Crystal record: LiScSe2 (P-6m2)

This crystal was modelled from LiAlS2 (P3m1; itself made from ZnTe by substitution) by replacing Al by Sc, then replacing S by Se.

GPAW relaxed the cell in PBEsol, with GPAW's PBE PAW data sets, plane waves to 450 eV, Gaussian smearing of 0.02 eV. That geometry also served for the hybrid HSE06 (VASP) and TPSS (VASP). A copy was also relaxed with the machine-learned potential PET-MAD-S 1.6.

Computing times, on virtual CPUs of a shared server
Method | k-points | One run
PBEsol (GPAW) | 8×8×6 | 55 s on 2 CPUs
TPSS (VASP) | 8×8×6 | not given
HSE06 (VASP) | 4×4×3 | not given
PET-MAD-S 1.6 | n/a | under 1 s on 1 CPU
One run is the wall time to compute the 4-atom cell from scratch, at fixed geometry with those k-points, plus any analysis of its bands, orbitals and charges, which differs between methods.

In PBEsol, the conduction edge lies off the points of symmetry and was only roughly located, which at times puts the electron mass 10% or more off.

The crystal is hexagonal (P-6m2). Its primitive cell in JSON:
{"lattice_angstrom": [[4.559, 0.0, 0.0], [-2.2795, 3.9482, 0.0], [0.0, 0.0, 5.2435]], "species": ["Li", "Sc", "Se", "Se"], "fractional": [[0.6667, 0.3333, 0.4375], [0.3333, 0.6667, 0.9375], [0.3333, 0.6667, 0.4375], [0.6667, 0.3333, 0.9375]]}

Li has 5 Se at 2.62 to 2.63 Å; Sc has 5 Se at 2.62 to 2.63 Å.

Property | Method and value
Band gap (eV) | PBEsol gives 0.63, HSE06 gives 1.53, TPSS gives 0.80
Formation energy (eV/atom) | PBEsol gives −1.413, PET-MAD-S 1.6 gives −1.648
Volume per atom (Å³) | PBEsol gives 23.60, PET-MAD-S 1.6 gives 24.17
Bulk modulus (GPa) | PET-MAD-S 1.6 gives 50
Harmonic-mean electron mass (m_e) | PBEsol gives 1.130
Harmonic-mean hole mass (m_e) | PBEsol gives 0.58

In PBEsol the gap is nearly direct; the valence edge is mainly Se p; the conduction edge is mainly Sc d.

At 0 K, PET-MAD-S 1.6 finds no imaginary vibration in a supercell of 32 atoms.